Relaxed structures: Zr4TiN5

Biaxial strain was applied to Zr4TiN5 in the (001) plane. Positive strain is tensile. Indices refer to the conventional cell of the ordered crystal (C2/m). On the cubic axes of the simpler crystal in which Ti and Zr aren't told apart, (001) is of the type {311}. The atoms and the rest of the lattice relaxed, so that the only stress is the imposed one.

Zr4TiN5 (C2/m), -1.5% biaxial strain in the (001) plane, relaxed in PBE (Quantum ESPRESSO):
{"group": "C2/m", "cell": {"a": 10.484, "b": 3.156, "c": 7.91, "beta": 119.21}, "sites": [["N", "2b", 0, 0.5, 0], ["N", "4i", 0.0951, 0, 0.4044], ["N", "4i", 0.1967, 0.5, 0.7926], ["Ti", "2d", 0, 0.5, 0.5], ["Zr", "4i", 0.0988, 0, 0.8951], ["Zr", "4i", 0.2025, 0.5, 0.3045]]}

Zr4TiN5 (C2/m), +1.5% biaxial strain in the (001) plane, relaxed in PBE (Quantum ESPRESSO):
{"group": "C2/m", "cell": {"a": 10.803, "b": 3.252, "c": 7.809, "beta": 119.81}, "sites": [["N", "2b", 0, 0.5, 0], ["N", "4i", 0.096, 0, 0.4031], ["N", "4i", 0.1966, 0.5, 0.7933], ["Ti", "2d", 0, 0.5, 0.5], ["Zr", "4i", 0.0983, 0, 0.8935], ["Zr", "4i", 0.2031, 0.5, 0.3036]]}

Zr4TiN5 (C2/m), +3% biaxial strain in the (001) plane, relaxed in PBE (Quantum ESPRESSO):
{"group": "C2/m", "cell": {"a": 10.963, "b": 3.301, "c": 7.775, "beta": 120.23}, "sites": [["N", "2b", 0, 0.5, 0], ["N", "4i", 0.0966, 0, 0.4024], ["N", "4i", 0.1967, 0.5, 0.7936], ["Ti", "2d", 0, 0.5, 0.5], ["Zr", "4i", 0.0981, 0, 0.8925], ["Zr", "4i", 0.2034, 0.5, 0.3031]]}

Zr4TiN5 (C2/m), +3% biaxial strain in the (001) plane, other dimensions held, relaxed in PBE (Quantum ESPRESSO):
{"group": "C2/m", "cell": {"a": 10.963, "b": 3.301, "c": 7.913, "beta": 120.2}, "sites": [["N", "2b", 0, 0.5, 0], ["N", "4i", 0.097, 0, 0.4023], ["N", "4i", 0.1968, 0.5, 0.794], ["Ti", "2d", 0, 0.5, 0.5], ["Zr", "4i", 0.0976, 0, 0.892], ["Zr", "4i", 0.2044, 0.5, 0.3036]]}
